Relaxed structures from a DFT study of Ru on Y's site in YOF (R-3m)

They can include metastable forms and reference structures, such as a clean host or a free molecule. Learned potentials proposed many of the starting structures, and made any amorphous part.

A periodic cell (F22O22RuY21, charge -1, atomic moments summing to 2 μB), relaxed in r2SCAN:
66
Lattice="7.5924 -6.5752 0 -7.5924 -2.1917 6.2998 -1.8981 -7.6711 -6.2998" pbc="T T T"
F 0.002 -8.795 -5.624
Y -1.882 -9.903 -4.599
Y 3.759 -13.142 -4.5
Y 1.904 -9.86 -4.533
O 0.023 -10.994 -3.986
O 3.809 -10.936 -4.02
O -1.912 -7.657 -4.045
O 1.926 -7.663 -4.026
O 0.017 -13.171 -2.265
O -1.911 -9.907 -2.287
O 1.943 -9.881 -2.258
O 5.701 -9.841 -2.3
O 0.019 -6.564 -2.291
O -4.009 -6.47 -2.345
Ru -1.17 -8.109 -2.241
Y 0.058 -10.997 -1.723
Y 3.832 -11.016 -1.709
Y -3.833 -10.946 -1.713
Y -5.65 -7.688 -1.723
Y 1.942 -7.699 -1.744
Y 5.678 -7.662 -1.722
Y -0.049 -4.384 -1.703
F -5.699 -12.053 -0.667
F -1.892 -12.049 -0.703
F -7.596 -8.796 -0.666
F 3.81 -8.75 -0.666
F 1.889 -5.506 -0.691
F -0.022 -2.196 -0.666
F 1.852 -12.027 -0.606
F -3.968 -8.871 -0.608
F -0.031 -8.785 -0.589
F -1.889 -5.288 -0.581
F -1.891 -14.252 0.68
F -3.775 -11.004 0.698
F -0.034 -10.967 0.716
F 1.873 -7.696 0.671
F 5.71 -7.67 0.697
F -5.734 -7.637 0.707
F -3.846 -4.373 0.731
F 0.065 -4.372 0.712
F 3.785 -4.389 0.701
F -1.912 -7.649 0.879
Y -1.906 -12.055 1.743
Y -7.557 -8.763 1.683
Y 3.785 -8.791 1.734
Y -3.768 -8.741 1.696
Y -1.915 -5.502 1.726
Y -0.046 -8.744 1.759
Y -5.727 -5.474 1.765
Y 1.904 -5.505 1.753
O -1.912 -9.875 2.315
O 1.856 -9.86 2.307
O -7.608 -6.602 2.321
O -3.844 -6.552 2.325
O 0.015 -6.554 2.327
O 3.766 -6.629 2.266
O -1.884 -3.287 2.294
O -3.796 -8.764 4.012
O -0.021 -8.755 4.036
O -5.728 -5.473 4.049
O -1.919 -5.48 4.025
O -3.824 -2.234 3.984
Y -3.815 -6.574 4.579
Y -0.015 -6.557 4.584
Y -5.713 -3.287 4.561
F -1.919 -7.661 5.624

A periodic cell (F22O22RuY21, charge +1), relaxed in r2SCAN:
66
Lattice="7.5924 -6.5752 0 -7.5924 -2.1917 6.2998 -1.8981 -7.6711 -6.2998" pbc="T T T"
F -0.006 -8.804 -5.615
Y 3.803 -13.167 -4.618
Y -1.882 -9.869 -4.6
Y 1.901 -9.875 -4.548
O 3.801 -11.066 -3.964
O -1.892 -7.662 -4.029
O 1.865 -7.634 -3.984
O 1.976 -14.195 -3.938
O -0.029 -10.931 -3.912
O 5.698 -9.805 -2.356
O 0.009 -13.181 -2.269
O 1.97 -9.867 -2.326
O -1.888 -9.571 -2.223
O -0.236 -6.75 -2.212
O -3.524 -6.737 -2.195
Ru -1.884 -7.68 -1.978
Y 5.703 -7.643 -1.774
Y -3.847 -10.97 -1.715
Y 0.084 -10.962 -1.689
Y 3.864 -10.94 -1.715
Y -5.686 -7.731 -1.697
Y 1.934 -7.715 -1.71
Y -0.021 -4.356 -1.697
F 2.002 -12.08 -0.822
F -1.909 -11.937 -0.805
F 1.816 -5.529 -0.827
F -5.678 -12.027 -0.69
F -7.554 -8.802 -0.669
F 3.806 -8.798 -0.689
F -0.014 -2.211 -0.694
F -4.042 -8.951 -0.586
F 0.275 -8.935 -0.576
F -1.871 -5.181 -0.598
F -1.893 -7.663 0.345
F -1.865 -14.2 0.628
F 0.025 -11.155 0.685
F 5.702 -7.678 0.667
F -5.742 -7.595 0.69
F 2.01 -7.579 0.724
F -3.837 -4.37 0.746
F 0.116 -4.359 0.716
F 3.71 -4.381 0.667
F -3.788 -11.072 0.774
Y -1.886 -12.073 1.732
Y -7.579 -8.77 1.688
Y -3.78 -8.771 1.692
Y 3.805 -8.764 1.733
Y -0.001 -8.74 1.685
Y -1.895 -5.485 1.699
Y -5.687 -5.494 1.763
Y 1.911 -5.47 1.785
O -1.87 -9.826 2.222
O 1.86 -9.85 2.26
O -3.763 -6.609 2.267
O -0.019 -6.576 2.26
O -1.832 -3.277 2.327
O -7.588 -6.666 2.385
O -3.78 -8.79 4.003
O -0.005 -8.743 4.015
O -5.686 -5.467 3.998
O -1.918 -5.487 4.004
O -3.83 -2.217 3.951
Y -3.802 -6.591 4.542
Y -0.017 -6.559 4.54
Y -5.713 -3.284 4.534
F -1.914 -7.652 5.641

A periodic cell (F22O22RuY21, charge +1, atomic moments summing to 1.9 μB), relaxed in r2SCAN:
66
Lattice="7.5924 -6.5752 0 -7.5924 -2.1917 6.2998 -1.8981 -7.6711 -6.2998" pbc="T T T"
F -0.029 -8.783 -5.579
Y 3.76 -13.16 -4.615
Y 1.908 -9.874 -4.556
Y -1.887 -9.833 -4.569
O 1.936 -14.205 -3.97
O -1.895 -7.557 -3.982
O 1.905 -7.648 -4.009
O 3.812 -11.089 -3.934
O -0.047 -10.934 -3.928
O -0.008 -13.179 -2.281
O 1.974 -9.87 -2.342
O 5.704 -9.806 -2.333
O -1.903 -9.485 -2.261
O -0.074 -6.843 -2.174
O -3.682 -6.838 -2.143
Ru -1.885 -7.528 -1.971
Y 5.717 -7.64 -1.773
Y -3.838 -10.932 -1.721
Y 0.061 -10.941 -1.699
Y 3.839 -10.946 -1.712
Y -5.725 -7.741 -1.696
Y 1.958 -7.727 -1.701
Y 0.009 -4.356 -1.692
F -1.909 -11.893 -0.855
F 1.967 -12.048 -0.787
F 1.844 -5.494 -0.767
F -5.691 -12.007 -0.687
F -7.568 -8.815 -0.653
F 3.828 -8.806 -0.677
F -1.868 -5.338 -0.749
F 0.01 -2.207 -0.7
F -4.125 -9.015 -0.527
F 0.327 -9.004 -0.533
F -1.888 -7.663 0.246
F -1.86 -14.156 0.609
F 0 -11.193 0.709
F 5.739 -7.66 0.685
F -5.759 -7.58 0.695
F 1.997 -7.587 0.715
F -3.783 -4.387 0.716
F 0.038 -4.354 0.706
F 3.736 -4.361 0.678
F -3.76 -11.128 0.786
Y -7.538 -8.768 1.702
Y -3.777 -8.783 1.696
Y 0.013 -8.753 1.684
Y 3.798 -8.759 1.726
Y -5.684 -5.499 1.745
Y -1.892 -5.466 1.7
Y -1.879 -12.086 1.751
Y 1.894 -5.469 1.763
O 1.872 -9.866 2.245
O -1.866 -9.818 2.227
O -0.035 -6.581 2.242
O -3.748 -6.615 2.251
O -1.836 -3.264 2.327
O -7.584 -6.684 2.413
O -3.845 -2.216 3.935
O -3.77 -8.782 4.015
O 0.006 -8.738 4.01
O -5.672 -5.472 3.987
O -1.92 -5.475 3.992
Y -3.792 -6.585 4.538
Y -0.02 -6.551 4.54
Y -5.708 -3.288 4.531
F -1.909 -7.647 5.649

A periodic cell (F22O22RuY21, charge +3, atomic moments summing to 1.8 μB), relaxed in r2SCAN:
66
Lattice="7.5924 -6.5752 0 -7.5924 -2.1917 6.2998 -1.8981 -7.6711 -6.2998" pbc="T T T"
F -0.055 -8.778 -5.587
Y 3.736 -13.124 -4.728
Y -1.892 -9.893 -4.665
Y 1.864 -9.877 -4.513
O 2.016 -14.165 -3.889
O 3.799 -11.112 -3.921
O -0.078 -10.902 -3.851
O -1.929 -7.63 -3.946
O 1.793 -7.625 -3.934
O 5.698 -9.759 -2.373
O -0.006 -13.202 -2.257
O 1.995 -9.871 -2.307
O -1.887 -9.438 -2.116
O -0.343 -6.807 -2.1
Ru -1.895 -7.668 -2.002
O -3.435 -6.782 -2.041
Y -3.937 -11.017 -1.655
Y 3.884 -10.866 -1.685
Y -5.748 -7.772 -1.674
Y 1.984 -7.738 -1.663
Y -0.021 -4.28 -1.691
Y 0.159 -11.019 -1.642
F -1.924 -11.848 -0.857
F 1.741 -5.555 -0.889
F 2.066 -12.121 -0.842
F -5.739 -12.035 -0.659
F -7.579 -8.806 -0.67
F 3.826 -8.774 -0.67
F -0.018 -2.189 -0.696
F -4.079 -8.978 -0.566
F 0.326 -8.977 -0.551
F -1.854 -5.126 -0.585
F -1.866 -7.671 0.061
F -1.891 -14.193 0.6
F 0.034 -11.23 0.686
F 5.731 -7.652 0.669
F -5.776 -7.607 0.693
F 2.041 -7.542 0.749
F 3.671 -4.393 0.67
F 0.132 -4.32 0.719
F -3.834 -11.106 0.812
F -3.823 -4.338 0.767
Y -7.571 -8.747 1.612
Y -1.896 -12.07 1.728
Y -3.838 -8.8 1.716
Y 0.019 -8.742 1.689
Y -1.909 -5.427 1.725
Y 3.81 -8.746 1.754
Y -5.678 -5.493 1.758
Y 1.891 -5.463 1.807
O -1.881 -9.791 2.172
O 1.858 -9.849 2.247
O -3.749 -6.629 2.227
O -0.057 -6.561 2.231
O -7.614 -6.72 2.419
O -1.8 -3.233 2.387
O -3.794 -8.798 4.001
O -0.011 -8.72 4.003
O -5.695 -5.457 3.978
O -1.968 -5.482 4.014
O -3.863 -2.226 3.959
Y -1.887 -9.801 4.492
Y -3.842 -6.6 4.519
Y -0.054 -6.543 4.517
Y -5.736 -3.283 4.516
F -1.949 -7.638 5.614

A periodic cell (F22O22RuY21, charge -3), relaxed in r2SCAN:
66
Lattice="7.5924 -6.5752 0 -7.5924 -2.1917 6.2998 -1.8981 -7.6711 -6.2998" pbc="T T T"
F 0.043 -8.773 -5.632
Y 1.944 -9.869 -4.571
Y 3.817 -13.207 -4.499
Y -1.933 -9.836 -4.508
O -1.826 -7.646 -4.105
O 0.07 -10.94 -4.015
O 3.841 -10.935 -4.017
O 1.955 -7.702 -4.029
Ru -2.81 -8.204 -2.358
O 0.007 -13.138 -2.276
O -1.814 -10.044 -2.295
O 1.953 -9.865 -2.311
O 5.712 -9.823 -2.302
O -3.903 -6.423 -2.276
O 0.249 -6.439 -2.341
Y -3.789 -10.894 -1.788
Y -5.632 -7.706 -1.763
Y 0.055 -10.937 -1.729
Y 3.844 -10.938 -1.716
Y 1.88 -7.672 -1.719
Y 5.701 -7.659 -1.735
Y -0.014 -4.411 -1.711
F -5.677 -12.065 -0.69
F -1.906 -12.093 -0.66
F -7.597 -8.768 -0.687
F 3.809 -8.755 -0.666
F -0.017 -2.158 -0.668
F 1.866 -12.031 -0.624
F 0.178 -8.851 -0.619
F -3.859 -8.795 -0.582
F 1.977 -5.435 -0.613
F -1.882 -5.281 -0.598
F 5.666 -7.676 0.639
F -1.868 -14.241 0.681
F -3.768 -10.963 0.667
F -0.036 -10.969 0.705
F -5.705 -7.659 0.711
F 1.919 -7.646 0.698
F -3.865 -4.374 0.703
F 0.062 -4.357 0.706
F 3.859 -4.365 0.693
F -1.902 -7.674 0.853
Y -1.897 -12.054 1.724
Y -3.771 -8.752 1.747
Y -0.016 -8.737 1.685
Y -5.714 -5.456 1.747
Y -1.902 -5.52 1.696
Y -7.555 -8.757 1.801
Y 3.838 -8.736 1.781
Y 1.902 -5.44 1.751
O -1.936 -3.378 2.228
O -1.901 -9.869 2.303
O 1.863 -9.852 2.29
O -3.836 -6.556 2.314
O 0.032 -6.556 2.297
O 3.721 -6.555 2.258
O -7.606 -6.532 2.285
O -3.778 -8.749 4.023
O -0.015 -8.746 4
O -5.702 -5.469 4.035
O -1.891 -5.504 3.996
O -3.889 -2.248 4.017
Y -3.786 -6.556 4.579
Y 0.014 -6.549 4.574
Y -5.736 -3.285 4.578
F -1.88 -7.668 5.624

A periodic cell (F22O22RuY21, charge -2, atomic moments summing to 1 μB), relaxed in r2SCAN:
66
Lattice="7.5924 -6.5752 0 -7.5924 -2.1917 6.2998 -1.8981 -7.6711 -6.2998" pbc="T T T"
F 0.044 -8.778 -5.641
Y 1.935 -9.871 -4.562
Y 3.816 -13.182 -4.541
Y -1.915 -9.847 -4.546
O -1.818 -7.638 -4.131
O 3.836 -10.955 -4.01
O 0.042 -10.933 -3.999
O 1.959 -7.706 -4.032
O 0.007 -13.133 -2.268
O -1.875 -9.994 -2.299
O -5.749 -9.898 -2.268
O 1.948 -9.876 -2.306
O 5.702 -9.834 -2.308
Ru -2.683 -8.133 -2.329
O -3.884 -6.497 -2.284
O 0.243 -6.448 -2.348
Y -3.822 -10.964 -1.761
Y 3.842 -10.953 -1.717
Y 0.04 -10.922 -1.719
Y -5.704 -7.693 -1.737
Y 1.882 -7.672 -1.722
Y 5.696 -7.666 -1.74
Y -0.015 -4.418 -1.717
F -5.681 -12.075 -0.691
F -1.905 -12.072 -0.687
F 1.873 -12.044 -0.654
F -7.594 -8.76 -0.694
F 3.813 -8.773 -0.667
F -0.021 -2.161 -0.667
F -3.802 -8.769 -0.603
F 0.17 -8.847 -0.621
F 1.967 -5.435 -0.611
F -1.889 -5.284 -0.598
F -1.878 -14.231 0.667
F -3.776 -10.973 0.659
F -0.025 -10.972 0.698
F -5.694 -7.665 0.697
F 5.667 -7.673 0.665
F 1.929 -7.64 0.705
F -3.864 -4.375 0.705
F 0.055 -4.352 0.715
F 3.844 -4.373 0.708
F -1.892 -7.661 0.865
Y -1.893 -12.056 1.723
Y -3.762 -8.751 1.742
Y -0.019 -8.733 1.691
Y -5.713 -5.456 1.749
Y -1.904 -5.513 1.698
Y -7.535 -8.75 1.792
Y 3.805 -8.752 1.763
Y 1.906 -5.447 1.753
O -1.897 -9.875 2.298
O 1.872 -9.847 2.297
O -3.835 -6.556 2.315
O 3.752 -6.568 2.295
O -7.603 -6.535 2.278
O 0.033 -6.546 2.305
O -1.934 -3.34 2.261
O -3.78 -8.756 4.021
O -0.016 -8.749 4.006
O -5.709 -5.465 4.031
O -1.901 -5.498 4.006
Y -3.805 -6.571 4.574
Y 0.005 -6.556 4.573
Y -5.734 -3.285 4.577
F -1.892 -7.667 5.627

A periodic cell (F22O22RuY21, atomic moments summing to 2.9 μB), relaxed in r2SCAN:
66
Lattice="7.5924 -6.5752 0 -7.5924 -2.1917 6.2998 -1.8981 -7.6711 -6.2998" pbc="T T T"
F -0.029 -8.78 -5.595
Y -1.902 -9.958 -4.624
Y 3.741 -13.13 -4.516
Y 1.899 -9.857 -4.534
O 0 -10.983 -3.969
O 3.797 -10.935 -4.019
O -1.853 -7.696 -3.955
O 1.908 -7.651 -4.01
O -3.972 -6.488 -2.358
O 0.019 -13.181 -2.27
O -5.715 -9.905 -2.317
O -1.917 -9.866 -2.276
O 1.916 -9.861 -2.255
O 5.697 -9.843 -2.306
O -0.012 -6.581 -2.277
Ru -1.285 -8.038 -2.172
Y -3.849 -10.96 -1.701
Y 0.062 -11.037 -1.711
Y 3.827 -11.015 -1.713
Y -5.639 -7.693 -1.734
Y 1.985 -7.68 -1.73
Y 5.689 -7.66 -1.724
Y -0.048 -4.367 -1.708
F -1.89 -12.052 -0.706
F -5.711 -12.045 -0.655
F -7.584 -8.791 -0.663
F -0.061 -8.762 -0.669
F 3.827 -8.737 -0.661
F 1.885 -5.511 -0.705
F -0.023 -2.211 -0.667
F 1.866 -12.036 -0.626
F -3.955 -8.87 -0.614
F -1.89 -5.295 -0.593
F -1.893 -14.292 0.709
F -3.781 -11.002 0.705
F -0.025 -10.95 0.696
F 1.856 -7.706 0.657
F 5.757 -7.652 0.729
F -5.723 -7.633 0.701
F -3.844 -4.369 0.726
F 0.065 -4.385 0.705
F 3.779 -4.388 0.714
F -1.903 -7.659 0.823
Y -1.91 -12.051 1.744
Y 3.786 -8.794 1.734
Y -7.522 -8.725 1.658
Y -3.758 -8.743 1.69
Y -1.923 -5.517 1.721
Y -0.038 -8.748 1.762
Y -5.713 -5.462 1.762
Y 1.9 -5.514 1.751
O -1.904 -9.873 2.312
O 1.862 -9.854 2.31
O -7.598 -6.599 2.317
O -3.837 -6.561 2.319
O 0.007 -6.56 2.328
O 3.767 -6.626 2.256
O -1.876 -3.301 2.299
O -3.783 -8.763 4.007
O -0.015 -8.758 4.034
O -5.723 -5.471 4.043
O -1.922 -5.482 4.029
Y -3.813 -6.572 4.577
Y -0.021 -6.567 4.584
Y -5.708 -3.286 4.565
F -1.922 -7.663 5.63

A periodic cell (F22O22RuY21, charge +2, atomic moments summing to 0.9 μB), relaxed in r2SCAN:
66
Lattice="7.5924 -6.5752 0 -7.5924 -2.1917 6.2998 -1.8981 -7.6711 -6.2998" pbc="T T T"
F -0.039 -8.789 -5.589
Y 3.761 -13.142 -4.691
Y -1.89 -9.874 -4.616
Y 1.878 -9.873 -4.531
O -1.937 -7.632 -3.992
O 1.834 -7.627 -3.965
O 2.004 -14.168 -3.894
O 3.794 -11.101 -3.927
O -0.051 -10.923 -3.884
O 5.69 -9.774 -2.363
O -0.009 -13.192 -2.258
O 1.977 -9.862 -2.32
O -1.847 -9.491 -2.197
O -0.281 -6.815 -2.181
O -3.475 -6.763 -2.056
Ru -1.925 -7.651 -1.994
Y 5.7 -7.622 -1.789
Y -3.895 -10.988 -1.682
Y 0.107 -10.976 -1.664
Y 3.864 -10.877 -1.689
Y -5.746 -7.759 -1.669
Y 1.942 -7.719 -1.687
Y -0.026 -4.317 -1.687
F 1.772 -5.534 -0.857
F 2.031 -12.098 -0.835
F -1.926 -11.888 -0.838
F -5.714 -12.026 -0.673
F -7.578 -8.806 -0.659
F 3.801 -8.78 -0.679
F -0.02 -2.2 -0.693
F -4.077 -8.975 -0.572
F -1.866 -5.139 -0.59
F 0.337 -8.973 -0.536
F -1.875 -7.672 0.154
F -1.884 -14.182 0.612
F 0.021 -11.206 0.687
F 5.703 -7.668 0.664
F -5.77 -7.597 0.698
F 2.032 -7.545 0.747
F 3.687 -4.388 0.666
F 0.118 -4.335 0.727
F -3.811 -11.1 0.798
F -3.836 -4.346 0.76
Y -1.893 -12.072 1.734
Y -7.584 -8.761 1.671
Y -3.815 -8.788 1.702
Y 0.004 -8.737 1.689
Y 3.8 -8.749 1.749
Y -1.906 -5.446 1.71
Y -5.689 -5.49 1.76
Y 1.895 -5.463 1.801
O -1.879 -9.803 2.197
O -3.755 -6.619 2.24
O -0.05 -6.567 2.247
O 1.849 -9.846 2.257
O -7.605 -6.69 2.411
O -1.823 -3.251 2.364
O -3.793 -8.791 4.003
O -0.015 -8.725 4.013
O -5.695 -5.46 3.988
O -1.953 -5.48 4.01
O -3.86 -2.221 3.958
Y -3.831 -6.594 4.527
Y -0.045 -6.544 4.532
Y -5.735 -3.284 4.53
F -1.937 -7.641 5.632

A periodic cell (F22O22RuY21, charge +1), relaxed in r2SCAN:
66
Lattice="7.5924 -6.5752 0 -7.5924 -2.1917 6.2998 -1.8981 -7.6711 -6.2998" pbc="T T T"
F -0.014 -8.796 -5.617
Y 3.782 -13.152 -4.626
Y -1.895 -9.87 -4.609
Y 1.892 -9.864 -4.544
O 3.788 -11.055 -3.959
O -1.904 -7.651 -4.047
O 1.857 -7.632 -3.979
O 1.964 -14.19 -3.937
O -0.041 -10.926 -3.912
O 0.011 -13.167 -2.258
O 1.958 -9.867 -2.319
O 5.687 -9.811 -2.341
O -1.895 -9.557 -2.242
O -3.538 -6.732 -2.21
O -0.243 -6.745 -2.23
Ru -1.892 -7.672 -2.018
Y 5.693 -7.64 -1.768
Y -3.859 -10.966 -1.71
Y 0.076 -10.951 -1.682
Y 3.855 -10.939 -1.707
Y -5.691 -7.725 -1.696
Y 1.924 -7.711 -1.706
Y -0.032 -4.354 -1.696
F 1.996 -12.074 -0.789
F -1.918 -11.917 -0.815
F 1.801 -5.526 -0.818
F -5.69 -12.022 -0.69
F -7.568 -8.79 -0.672
F 3.791 -8.792 -0.691
F -0.026 -2.202 -0.693
F -4.029 -8.937 -0.586
F 0.249 -8.916 -0.573
F -1.88 -5.222 -0.607
F -1.901 -7.656 0.488
F -1.877 -14.18 0.626
F 0.008 -11.139 0.689
F 5.687 -7.678 0.669
F -5.745 -7.604 0.694
F 1.998 -7.577 0.728
F -3.828 -4.36 0.747
F 0.094 -4.353 0.715
F 3.705 -4.374 0.671
F -3.797 -11.066 0.772
Y -1.896 -12.066 1.739
Y -7.578 -8.763 1.682
Y -3.778 -8.761 1.699
Y 3.794 -8.76 1.737
Y -0.017 -8.732 1.692
Y -1.904 -5.492 1.707
Y -5.7 -5.483 1.763
Y 1.903 -5.466 1.788
O -1.88 -9.837 2.241
O 1.855 -9.847 2.263
O -3.789 -6.595 2.279
O -0.012 -6.562 2.276
O -1.84 -3.271 2.336
O -7.597 -6.659 2.383
O -3.79 -8.781 4.009
O -0.017 -8.734 4.017
O -5.703 -5.461 4.007
O -1.929 -5.487 4.01
O -3.84 -2.208 3.959
Y -3.818 -6.581 4.548
Y -0.022 -6.551 4.547
Y -5.727 -3.28 4.535
F -1.922 -7.649 5.647

A periodic cell (F44O44RuY43, charge -1, atomic moments summing to 2 μB), relaxed in r2SCAN:
132
Lattice="-1.8981 -1.0959 12.5995 -11.3886 2.1917 -6.2998 3.7962 -10.9587 -6.2998" pbc="T T T"
O -7.6 -8.749 -10.349
Ru -6.842 -9.211 -8.558
O -5.663 -7.652 -8.608
O -7.568 -4.361 -8.622
Y -3.76 -8.802 -8.044
Y -5.731 -5.48 -8.011
F -1.88 -9.875 -6.982
F -3.795 -6.6 -6.991
F -9.466 -3.291 -6.971
F -7.578 -6.393 -6.912
F -3.777 -8.777 -5.616
F -0.001 -8.77 -5.602
F -9.527 -5.476 -5.577
F -5.63 -5.471 -5.585
F -1.892 -5.482 -5.609
F -7.568 -2.199 -5.609
F -9.469 1.08 -5.633
F -7.589 -8.766 -5.429
Y -5.711 -9.85 -4.551
Y -7.584 -6.613 -4.597
Y -3.772 -6.579 -4.557
Y 0.018 -6.584 -4.552
Y -9.472 -3.317 -4.568
Y -5.674 -3.302 -4.557
Y -7.584 -0.006 -4.555
Y -1.893 -9.881 -4.549
Y 1.869 -9.849 -4.505
O -5.648 -7.661 -3.989
O -1.885 -7.681 -3.998
O 1.926 -7.629 -4.042
O -7.573 -4.397 -4.011
O -3.766 -4.386 -3.987
O -9.465 -1.139 -4.017
O -5.679 -1.106 -4.004
O 1.69 -9.747 -2.353
O -5.682 -9.867 -2.28
O -1.893 -9.872 -2.282
O -7.579 -6.594 -2.289
O -3.767 -6.577 -2.276
O 0.014 -6.585 -2.28
O -9.47 -3.307 -2.291
O -5.674 -3.306 -2.287
O -1.871 -3.291 -2.279
O -11.391 -0.05 -2.297
O -7.539 -0.032 -2.275
O -3.778 -0.009 -2.287
Y -9.487 -7.677 -1.734
Y -5.673 -7.67 -1.739
Y -1.869 -7.688 -1.723
Y 1.928 -7.717 -1.724
Y -7.574 -4.411 -1.743
Y -3.77 -4.392 -1.724
Y 0.022 -4.408 -1.731
Y -9.435 -1.127 -1.744
Y -5.657 -1.121 -1.729
Y -1.874 -1.091 -1.734
F -7.571 -8.776 -0.684
F -3.782 -8.775 -0.677
F -9.479 -5.485 -0.692
F -5.678 -5.488 -0.682
F -1.879 -5.481 -0.67
F -7.581 -2.218 -0.695
F -3.772 -2.203 -0.682
F 0.024 -2.205 -0.686
F -0.044 -8.742 -0.616
F -9.491 1.083 -0.592
F -0.03 -10.932 0.719
F -9.47 -7.686 0.681
F -5.675 -7.671 0.68
F -1.918 -7.654 0.716
F -7.581 -4.399 0.678
F -3.787 -4.397 0.695
F 0.014 -4.392 0.687
F -9.471 -1.109 0.681
F -5.707 -1.118 0.669
F -1.865 -1.103 0.683
Y -7.548 -8.767 1.675
Y -3.772 -8.766 1.741
Y -9.477 -5.483 1.724
Y -5.694 -5.486 1.749
Y -11.377 -2.206 1.732
Y -7.586 -2.194 1.733
Y -3.793 -2.205 1.73
Y 0.032 -2.22 1.694
Y -0.008 -8.761 1.752
Y -1.898 -5.477 1.758
O -5.652 -9.86 2.276
O -1.901 -9.868 2.315
O 1.871 -9.848 2.311
O -7.578 -6.599 2.29
O -3.801 -6.576 2.313
O -0.007 -6.561 2.313
O -9.477 -3.284 2.283
O -5.701 -3.305 2.286
O -1.875 -3.285 2.292
O -11.376 -0.039 2.305
O -7.592 -0.007 2.299
O -3.824 -0.049 2.258
O -3.786 -8.776 4.022
O -0.004 -8.757 4.031
O -5.702 -5.484 4.023
O -1.91 -5.472 4.029
O -11.375 -2.208 4.014
O -7.588 -2.2 4.008
O -3.813 -2.228 3.98
Y -1.882 -9.869 4.583
Y -3.803 -6.578 4.579
Y -0.003 -6.565 4.575
Y -9.483 -3.297 4.565
Y -5.695 -3.292 4.566
Y -1.924 -3.26 4.589
Y -11.375 -0.011 4.556
Y -7.572 -0.009 4.571
Y -3.751 -0.006 4.577
F 0.006 -10.96 5.611
F -1.9 -7.672 5.626
F -7.591 -4.393 5.624
F -3.798 -4.383 5.629
F 0.022 -4.369 5.598
F -9.474 -1.105 5.619
F -5.69 -1.121 5.626
F -2.052 -1.195 5.684
F 0.009 -6.557 6.968
F -5.686 -3.302 6.995
F -1.877 -3.342 7.011
F -7.574 -0.009 6.99
Y -3.778 -4.383 8.048
Y -5.677 -1.102 8.037
Y -1.867 -1.08 8.002
O -1.888 -5.497 8.604
O -3.78 -2.196 8.591
O -1.878 -1.101 10.312

A periodic cell (F44O44RuY43, charge +3, atomic moments summing to 1.8 μB), relaxed in r2SCAN:
132
Lattice="-1.8981 -1.0959 12.5995 -11.3886 2.1917 -6.2998 3.7962 -10.9587 -6.2998" pbc="T T T"
O -7.587 -8.772 -10.255
O -7.591 -4.309 -8.639
O -6.044 -7.889 -8.43
Ru -7.585 -8.772 -8.318
Y -3.676 -8.875 -7.969
Y -5.728 -5.358 -7.975
F -3.959 -6.689 -7.18
F -1.866 -9.9 -6.986
F -9.466 -3.242 -6.996
F -7.587 -6.281 -6.93
F -7.574 -8.775 -6.226
F -1.964 -5.556 -5.684
F 0.024 -8.798 -5.635
F -3.689 -8.722 -5.597
F -9.558 -5.413 -5.599
F -5.596 -5.446 -5.608
F -7.65 -2.131 -5.561
F -9.523 1.119 -5.618
Y 1.869 -9.834 -4.725
Y -5.65 -9.874 -4.632
Y -3.783 -6.587 -4.569
Y 0.004 -6.591 -4.564
Y -7.565 -6.536 -4.626
Y -5.669 -3.286 -4.552
Y -7.581 -0.009 -4.554
Y -1.872 -9.867 -4.533
Y -9.479 -3.279 -4.523
O -5.724 -7.702 -4.097
O -1.847 -7.682 -3.989
O -7.58 -4.384 -4.027
O -3.769 -4.394 -3.991
O -5.668 -1.103 -4.016
O 1.91 -7.769 -3.945
O -9.585 -1.036 -3.902
O -5.682 -9.856 -2.331
O -1.905 -9.893 -2.273
O -7.554 -6.577 -2.32
O -3.784 -6.605 -2.331
O 0.03 -6.556 -2.276
O -9.431 -3.298 -2.255
O -5.665 -3.305 -2.286
O -1.877 -3.285 -2.309
O -7.503 -0.061 -2.326
O -3.758 -0.002 -2.307
O 2.268 -10.064 -2.123
O -11.373 0.41 -2.123
Y -9.447 -7.668 -1.812
Y -5.669 -7.677 -1.789
Y -0.005 -4.376 -1.775
Y -1.877 -1.103 -1.793
Y -1.876 -7.678 -1.738
Y 1.936 -7.533 -1.676
Y -7.549 -4.42 -1.731
Y -3.766 -4.4 -1.733
Y -9.338 -1.145 -1.657
Y -5.614 -1.132 -1.736
F 0.171 -8.858 -0.856
F -7.575 -8.773 -0.714
F -3.785 -8.759 -0.676
F -9.481 -5.524 -0.688
F -5.639 -5.489 -0.666
F -1.897 -5.488 -0.686
F -3.745 -2.2 -0.677
F 0.018 -2.187 -0.696
F -7.52 -2.199 -0.646
F -9.207 0.944 -0.632
F -0.046 -10.907 0.697
F -9.467 -7.73 0.672
F -5.709 -7.69 0.662
F -1.808 -7.699 0.654
F -7.59 -4.463 0.714
F 0.012 -4.372 0.669
F -9.489 -1.178 0.69
F -5.592 -1.073 0.743
F -1.848 -1.075 0.68
F -3.729 -4.354 0.753
Y -7.53 -8.746 1.579
Y 0.011 -2.252 1.583
Y -3.786 -8.778 1.736
Y 0.024 -8.765 1.715
Y -9.475 -5.478 1.729
Y -5.675 -5.489 1.745
Y -11.386 -2.19 1.704
Y -7.579 -2.199 1.743
Y -3.786 -2.199 1.745
Y -1.881 -5.491 1.755
O 1.979 -9.885 2.197
O -11.373 0.066 2.194
O -1.901 -9.853 2.279
O -3.786 -6.604 2.275
O 0.006 -6.545 2.321
O -9.484 -3.289 2.277
O -5.698 -3.31 2.27
O -7.576 0.004 2.265
O -5.781 -9.816 2.385
O -7.586 -6.694 2.375
O -1.786 -3.24 2.387
O -3.67 0.057 2.393
O -11.406 -2.15 3.94
O -3.768 -8.805 4.02
O 0.046 -8.778 3.954
O -5.707 -5.473 4.021
O -1.934 -5.505 4.027
O -7.599 -2.174 4.006
O -3.864 -2.235 3.971
Y -1.86 -9.863 4.528
Y -9.507 -3.225 4.543
Y -11.378 0.026 4.481
Y -3.81 -6.619 4.554
Y 0.018 -6.585 4.562
Y -5.735 -3.299 4.561
Y -2.02 -3.344 4.628
Y -3.881 -0.092 4.633
Y -7.619 0.014 4.559
F 0.009 -4.226 5.433
F 0.029 -10.952 5.597
F -1.854 -7.698 5.611
F -7.653 -4.362 5.616
F -3.809 -4.398 5.608
F -9.527 -1.071 5.606
F -5.71 -1.103 5.627
F -2.14 -1.251 5.655
F 0.029 -6.558 6.971
F -1.877 -3.374 6.987
F -5.702 -3.315 6.964
F -7.654 0.015 7.017
Y -3.802 -4.404 8.02
Y -5.693 -1.101 8.027
Y -1.912 -1.109 7.962
O -3.782 -2.203 8.539
O -1.91 -5.523 8.558
O -1.891 -1.094 10.265
